Relaxed structures: Ti3C2Ge

The amount of Sn in Ti3C2Ge was varied, by putting it in place of one Ge atom in cells of 36 and 24 atoms. In each cell the atoms and the lattice relaxed.

Ti3C2Ge (P63/mmc), relaxed in LAK (VASP):
{"group": "P6_3/mmc", "cell": {"a": 3.119, "c": 17.945}, "sites": [["C", "4f", "1/3", "2/3", 0.5719], ["Ge", "2b", 0, 0, 0.25], ["Ti", "2a", 0, 0, 0], ["Ti", "4f", "1/3", "2/3", 0.1331]]}

Sn substituting for Ge in Ti3C2Ge (P63/mmc), 16.7% Sn, relaxed in PBEsol (VASP):
{"group": "P-62m", "cell": {"a": 5.322, "c": 17.87}, "sites": [["C", "6i", 0, 0.3323, 0.3183], ["C", "6i", 0, 0.6666, 0.1765], ["Ge", "1a", 0, 0, 0], ["Ge", "2c", "1/3", "2/3", 0], ["Ge", "2d", "1/3", "2/3", 0.5], ["Sn", "1b", 0, 0, 0.5], ["Ti", "2e", 0, 0, 0.2475], ["Ti", "4h", "1/3", "2/3", 0.2473], ["Ti", "6i", 0, 0.3332, 0.1163], ["Ti", "6i", 0, 0.6627, 0.3784]]}

Sn substituting for Ge in Ti3C2Ge (P63/mmc), 16.7% Sn, relaxed in LAK (VASP):
{"group": "P-62m", "cell": {"a": 5.411, "c": 18.135}, "sites": [["C", "6i", 0, 0.3333, 0.3235], ["C", "6i", 0, 0.6674, 0.1813], ["Ge", "1b", 0, 0, 0.5], ["Ge", "2c", "1/3", "2/3", 0], ["Ge", "2d", "1/3", "2/3", 0.5], ["Sn", "1a", 0, 0, 0], ["Ti", "2e", 0, 0, 0.2522], ["Ti", "4h", "1/3", "2/3", 0.2526], ["Ti", "6i", 0, 0.3369, 0.1212], ["Ti", "6i", 0, 0.6668, 0.3837]]}

Sn substituting for Ge in Ti3C2Ge (P63/mmc), 25% Sn, relaxed in PBEsol (VASP):
{"group": "P-6m2", "cell": {"a": 3.078, "c": 35.837}, "sites": [["C", "2h", "1/3", "2/3", 0.0948], ["C", "2h", "1/3", "2/3", 0.412], ["C", "2i", "2/3", "1/3", 0.1656], ["C", "2i", "2/3", "1/3", 0.3413], ["Ge", "1b", 0, 0, 0.5], ["Ge", "2g", 0, 0, 0.2534], ["Sn", "1a", 0, 0, 0], ["Ti", "2g", 0, 0, 0.1303], ["Ti", "2g", 0, 0, 0.3767], ["Ti", "2h", "1/3", "2/3", 0.1955], ["Ti", "2h", "1/3", "2/3", 0.3113], ["Ti", "2i", "2/3", "1/3", 0.0652], ["Ti", "2i", "2/3", "1/3", 0.4421]]}

Sn substituting for Ge in Ti3C2Ge (P63/mmc), 25% Sn, relaxed in LAK (VASP):
{"group": "P-6m2", "cell": {"a": 3.132, "c": 36.358}, "sites": [["C", "2h", "1/3", "2/3", 0.0949], ["C", "2h", "1/3", "2/3", 0.4122], ["C", "2i", "2/3", "1/3", 0.1658], ["C", "2i", "2/3", "1/3", 0.3414], ["Ge", "1b", 0, 0, 0.5], ["Ge", "2g", 0, 0, 0.2536], ["Sn", "1a", 0, 0, 0], ["Ti", "2g", 0, 0, 0.1304], ["Ti", "2g", 0, 0, 0.3768], ["Ti", "2h", "1/3", "2/3", 0.1958], ["Ti", "2h", "1/3", "2/3", 0.3113], ["Ti", "2i", "2/3", "1/3", 0.0653], ["Ti", "2i", "2/3", "1/3", 0.4422]]}
